In6GaSb2As5 (R3m)

In6GaSb2As5 was built from In6GaP2As5 (R3m; itself made from InAs by substitution) by replacing P by Sb.

PBEsol: plane-wave DFT (VASP), gave the structure
PET-MAD-S 1.6: machine-learned potential, relaxed for itself

Computing times, on virtual CPUs of a shared server
Method | k-points | One run
PBEsol (VASP) | 6×6×6 | 2.6 min on 8 CPUs
r2SCAN (VASP) | 6×6×6 | 41 min on 6 CPUs
PET-MAD-S 1.6 | n/a | under 1 s on 1 CPU
One run is the wall time to compute the 14-atom cell from scratch, at fixed geometry with those k-points, plus any analysis of its bands, orbitals and charges, which differs between methods.

The crystal is trigonal (R3m). Its primitive cell in extended XYZ format, in Å:
14
Lattice="2.1768 3.7703 0 2.1768 -3.7703 0 0 2.5136 -24.9307" pbc="T T T"
Sb 2.177 3.77 -10.561
Sb 2.177 1.257 -17.967
Ga 2.177 -1.257 -22.385
As 2.177 -1.257 -24.847
As 2.177 -1.257 -3.4
As 2.177 1.257 -6.892
As 2.177 -1.257 -14.299
As 2.177 3.77 -21.723
In 2.177 -1.257 -0.759
In 2.177 1.257 -4.249
In 2.177 3.77 -7.743
In 2.177 -1.257 -11.674
In 2.177 1.257 -15.154
In 2.177 3.77 -19.095

Ga has 4 As at 2.46 to 2.60 Å.

Formation energy (eV/atom): PBEsol gives −0.136, PET-MAD-S 1.6 gives −0.310
Volume per atom (Å³): PBEsol gives 29.23, PET-MAD-S 1.6 gives 29.40
Bulk modulus (GPa): PET-MAD-S 1.6 gives 52

It has no band gap in PBEsol. The tight-binding model GFN1-xTB has no result, as it failed a test of convergence.

At 0 K, PET-MAD-S 1.6 finds no imaginary vibration in a supercell of 56 atoms.